HfZr3S8 (Pmm2)

HfZr3S8 was modelled from HfZr3O8 (Pmm2; itself made from ZrO2 by substitution) by replacing O by S.

Method
Structure relaxed by PBEsol in the program VASP. Also run on that structure: the hybrid HSE06@PBE (GPAW). Relaxed separately: the machine-learned potential SevenNet-l3i5.

Computing times, on virtual CPUs of a shared server
Method | k-points | One run
PBEsol (VASP) | 6×3×4 | not given
r2SCAN (VASP) | 6×3×4 | not given
HSE06@PBE (GPAW) | 3×2×2 | 2.7 min on 4 CPUs
SevenNet-l3i5 | n/a | under 1 s on 1 CPU
One run is the wall time to compute the 12-atom cell from scratch, at fixed geometry with those k-points, plus any analysis of its bands, orbitals and charges, which differs between methods.

A machine-learned potential finds that this structure, once disturbed, distorts and gains at least 116 meV per atom. The HSE06@PBE k-mesh misses a band edge, which was reached by a step of 0.41 eV along the PBEsol bands. The formation energy's elemental references include the S8 molecule.

Structure
data_HfZr3S8
_symmetry_space_group_name_H-M 'Pmm2'
_symmetry_Int_Tables_number 25
_cell_length_a 4.36
_cell_length_b 8.712
_cell_length_c 6.298
_cell_angle_alpha 90
_cell_angle_beta 90
_cell_angle_gamma 90
loop_
_atom_site_label
_atom_site_fract_x
_atom_site_fract_y
_atom_site_fract_z
S1 0 0.2531 0.2946
S2 0 0.2517 0.7964
S3 0.5 0 0.7049
S4 0.5 0 0.2055
S5 0.5 0.5 0.7061
S6 0.5 0.5 0.2013
Zr1 0 0 0.0001
Zr2 0.5 0.2509 0.4999
Hf1 0 0.5 0.0003

Properties
Method | Band gap (eV) | Formation energy (eV/atom) | Volume per atom (Å³) | Harmonic-mean electron mass (m_e)
PBEsol | 0.75 | −1.392 | 19.93 | 0.240
HSE06@PBE | 1.88 | n/a | n/a | n/a
SevenNet-l3i5 | n/a | −1.331 | 21.18 | n/a

In PBEsol the gap is indirect; the valence edge is mainly S p; the conduction edge is mainly Zr d.

Stability
At 0 K, SevenNet-l3i5 finds it unstable against strain.